Crystal record: Zr2N2Te (Immm)

Zr2N2Te was derived from Zr2N2Te (P63/mmc; itself a constructed crystal) by relaxing it anew from a structure of space group Immm.

The geometry is from r2SCAN (VASP, 520 eV cutoff) under symmetry constraints. Single-point runs followed with the hybrid HSE06 (VASP). Values from PBEsol (GPAW) and the machine-learned potential PET-OMAD-S follow a separate relaxation.

Computing times, on virtual CPUs of a shared AMD EPYC server
Method | k-points | One run
r2SCAN (VASP) | 7×7×7 | not given
r2SCAN (GPAW) | 7×7×7 | 9 min on 8 CPUs
PBEsol (GPAW) | 7×7×7 | 4.5 min on 4 CPUs
SCAN (VASP) | 7×7×7 | not given
SCAN+rVV10 (VASP) | 7×7×7 | not given
HSE06 (VASP) | 8×8×8 | not given
PET-OMAD-S | n/a | under 1 s on 1 CPU
One run is the wall time to compute the 5-atom cell from scratch, at fixed geometry with those k-points, plus any analysis of its bands, orbitals and charges, which differs between methods. HSE06 (VASP) takes its exact exchange from every second k-point along each axis.

A machine-learned potential finds that this structure, once disturbed, distorts and gains at least 9 meV per atom. Spin-orbit coupling is left out of the properties listed below, though the crystal holds Te.

Property | Method and value
Band gap (eV) | r2SCAN gives 0.69, HSE06 gives 1.11, PBEsol gives 0.27
Formation energy (eV/atom) | r2SCAN gives −1.676, PBEsol gives −1.489, PET-OMAD-S gives −1.517
Volume per atom (Å³) | r2SCAN gives 19.68, PBEsol gives 19.11, PET-OMAD-S gives 19.20
Bulk modulus (GPa) | PET-OMAD-S gives 108
Harmonic-mean hole mass (m_e) | r2SCAN gives 0.69

In r2SCAN the gap is indirect; the valence edge is mainly Te p; the conduction edge is mainly Zr d.

At 0 K, PET-OMAD-S finds it unstable, with imaginary vibration in a supercell of 40 atoms (down to 78i cm⁻¹). In r2SCAN another structure, of space group P63/mmc, lies 19 meV/atom lower.

The crystal is orthorhombic (Immm). Its primitive cell in POSCAR format:
Zr2N2Te
1.0
-3.7444 0 0
0 4.123 0
1.8722 -2.0615 -6.3742
N Zr Te
2 2 1
Direct
0.232 0.732 0.4641
0.768 0.268 0.5359
0.8169 0.8169 0.6339
0.1831 0.1831 0.3661
0.5 0 0

Zr has 4 N at 2.15 to 2.16 and 2 Te at 2.99 Å.